Relaxed structures: CaGeO3

Films of CaGeO3 with (11-20) faces were cut to different thicknesses. Each has the bulk's composition, and bare surfaces. Indices refer to the conventional cell of the ordered crystal (R-3). The in-plane lattice was held at the bulk's, and all atoms relaxed.

CaGeO3 (R-3), relaxed in r2SCAN (VASP):
{"group": "R-3", "cell": {"a": 5.159, "c": 15.179}, "sites": [["Ca", "6c", 0, 0, 0.1354], ["Ge", "6c", 0, 0, 0.3407], ["O", "18f", 0.0098, 0.3987, 0.9287]]}

CaGeO3 (R-3), relaxed in PBEsol (Quantum ESPRESSO):
{"group": "R-3", "cell": {"a": 5.16, "c": 15.079}, "sites": [["Ca", "6c", 0, 0, 0.135], ["Ge", "6c", 0, 0, 0.3411], ["O", "18f", 0.0106, 0.3979, 0.9278]]}

The (11-20) surface of CaGeO3 (R-3), 5.2 Å film, relaxed in r2SCAN (VASP):
20
Lattice="7.8155 -0.024 0 -0.9881 5.7876 0 0 0 17.6923" pbc="T T F"
O 4.879 3.773 6.55
O 2.905 0.683 6.809
Ca 2.472 4.297 7.101
O -0.068 4.756 7.167
Ca 4.844 1.654 7.517
Ge 1.361 0.689 7.734
Ge 5.956 4.631 7.651
O 7.208 0.702 7.888
O 1.589 2.513 8.208
O 4.136 5.182 8.649
O 6.105 3.464 9.044
O 1.825 0.368 9.485
O 4.022 2.155 9.804
Ge 2.053 2.193 9.958
Ge 4.285 4.015 10.042
Ca 6.385 1.204 10.175
O 2.493 3.913 10.526
Ca -0.046 4.373 10.591
O 0.509 2.199 10.884
O 5.362 4.873 11.142

The (11-20) surface of CaGeO3 (R-3), 5.2 Å film, relaxed in PBEsol (Quantum ESPRESSO):
20
Lattice="7.795 0.0024 0 -0.9661 5.7624 0 0 0 17.6923" pbc="T T F"
O 4.864 3.75 6.561
O 2.916 0.664 6.821
Ca 2.509 4.288 7.116
O -0.055 4.733 7.151
Ca 4.811 1.661 7.538
Ge 5.947 4.629 7.65
Ge 1.361 0.683 7.736
O 7.173 0.731 7.896
O 1.606 2.517 8.195
O 4.131 5.182 8.64
O 6.112 3.465 9.052
O 1.809 0.366 9.497
O 4.037 2.154 9.796
Ge 2.054 2.2 9.957
Ge 4.296 4.019 10.043
Ca 6.398 1.224 10.154
O 2.503 3.912 10.541
Ca -0.06 4.357 10.576
O 0.498 2.218 10.872
O 5.379 4.898 11.131

The (11-20) surface of CaGeO3 (R-3), 7.7 Å film, relaxed in r2SCAN (VASP):
30
Lattice="7.8155 -0.024 0 -0.9881 5.7876 0 0 0 20.2735" pbc="T T F"
O 4.935 3.773 6.544
O 2.652 0.93 6.619
Ca 4.702 1.655 7.195
O -0.197 4.851 7.173
Ca 2.19 4.372 7.332
Ge 1.219 0.839 7.676
Ge 5.834 4.739 7.694
O 7.083 0.85 7.806
O 1.438 2.535 8.559
O 4.04 5.069 8.623
O 2.056 0.202 9.173
O 6.17 3.886 9.285
O 4.137 2.195 9.422
Ca 6.375 1.583 9.986
Ge 2.431 1.766 10.133
Ge 4.396 3.997 10.14
Ca 0.452 4.181 10.287
O 2.69 3.568 10.852
O 0.658 1.877 10.989
O 4.771 5.561 11.101
O 2.788 0.694 11.65
O 5.39 3.228 11.715
O -0.256 4.914 12.468
Ge 0.994 1.025 12.58
Ge 5.608 4.925 12.597
Ca 4.637 1.392 12.941
O 7.024 0.912 13.1
Ca 2.126 4.108 13.079
O 1.892 1.99 13.73
O 4.175 4.834 13.654

The (11-20) surface of CaGeO3 (R-3), 7.7 Å film, relaxed in PBEsol (Quantum ESPRESSO):
30
Lattice="7.795 0.0024 0 -0.9661 5.7624 0 0 0 20.2735" pbc="T T F"
O 2.674 0.895 6.626
O 4.931 3.744 6.56
Ca 4.68 1.659 7.208
O -0.173 4.814 7.159
Ca 2.208 4.372 7.372
Ge 1.222 0.826 7.668
Ge 5.838 4.725 7.696
O 7.058 0.869 7.803
O 1.451 2.529 8.547
O 4.044 5.075 8.626
O 2.056 0.181 9.173
O 6.183 3.886 9.301
O 4.148 2.194 9.422
Ca 6.374 1.591 9.963
Ge 2.43 1.763 10.125
Ge 4.399 4.002 10.149
Ca 0.455 4.174 10.31
O 2.681 3.57 10.851
O 0.646 1.879 10.972
O 4.773 5.584 11.1
O 2.785 0.69 11.647
O 5.378 3.236 11.727
O -0.229 4.896 12.47
Ge 0.991 1.04 12.578
Ge 5.607 4.939 12.605
Ca 4.621 1.392 12.901
O 7.002 0.951 13.115
Ca 2.149 4.106 13.066
O 4.155 4.87 13.647
O 1.898 2.021 13.713

The (11-20) surface of CaGeO3 (R-3), 10.3 Å film, relaxed in r2SCAN (VASP):
40
Lattice="7.8155 -0.024 0 -0.9881 5.7876 0 0 0 22.8547" pbc="T T F"
O 4.798 3.928 6.557
O 2.728 0.884 6.692
Ca 4.727 1.763 7.205
O -0.175 4.858 7.25
Ca 2.332 4.434 7.407
Ge 1.269 0.844 7.725
Ge 5.822 4.812 7.682
O 7.112 0.897 7.754
O 1.434 2.543 8.534
O 4.13 5.235 8.732
O 6.104 3.797 9.174
O 2.046 0.238 9.28
O 4.075 2.222 9.403
Ca 6.298 1.432 9.943
Ca 0.345 4.064 10.083
Ge 2.388 1.841 10.184
Ge 4.425 4.001 10.16
O 2.646 3.693 10.73
O 0.586 1.855 11.032
O 4.836 5.497 11.289
O 5.405 3.148 11.566
O 2.828 1.027 11.823
O -0.22 4.977 12.125
Ge 1.025 1.041 12.671
Ge 5.816 4.644 12.695
Ca 2.08 4.606 12.772
Ca 4.931 1.426 12.912
O 7.154 0.636 13.451
O 1.368 2.644 13.574
O 4.137 4.849 13.681
O 6.111 3.41 14.123
O 1.98 0.338 14.321
Ge 2.144 2.038 15.13
O 4.117 1.961 15.101
Ge 4.419 3.833 15.173
Ca 0.093 4.235 15.448
Ca 6.503 1.095 15.65
O 2.601 3.811 15.605
O 0.686 1.998 16.162
O 5.443 4.717 16.298

The (11-20) surface of CaGeO3 (R-3), 10.3 Å film, relaxed in PBEsol (Quantum ESPRESSO):
40
Lattice="7.795 0.0024 0 -0.9661 5.7624 0 0 0 22.8547" pbc="T T F"
O 4.776 3.92 6.572
O 2.745 0.872 6.707
Ca 4.703 1.782 7.219
O -0.159 4.841 7.232
Ca 2.355 4.444 7.44
Ge 1.266 0.847 7.723
Ge 5.818 4.814 7.681
O 7.075 0.93 7.761
O 1.438 2.551 8.53
O 4.126 5.248 8.74
O 6.112 3.799 9.179
O 2.041 0.227 9.283
O 4.081 2.224 9.398
Ca 6.286 1.442 9.942
Ca 0.352 4.049 10.087
Ge 2.39 1.838 10.184
Ge 4.423 4.006 10.162
O 2.638 3.696 10.733
O 0.58 1.856 11.026
O 4.838 5.507 11.291
O 5.405 3.14 11.564
O 2.834 1.026 11.829
O -0.19 4.949 12.121
Ge 1.025 1.045 12.671
Ge 5.82 4.642 12.693
Ca 2.096 4.596 12.767
Ca 4.924 1.443 12.912
O 7.128 0.661 13.456
O 1.374 2.656 13.571
O 4.132 4.848 13.675
O 6.118 3.4 14.115
O 1.976 0.331 14.324
Ge 2.148 2.036 15.132
O 4.135 1.955 15.093
Ge 4.425 3.833 15.173
Ca 0.093 4.2 15.414
Ca 6.506 1.103 15.636
O 2.607 3.804 15.622
O 0.67 2.011 16.147
O 5.467 4.728 16.283
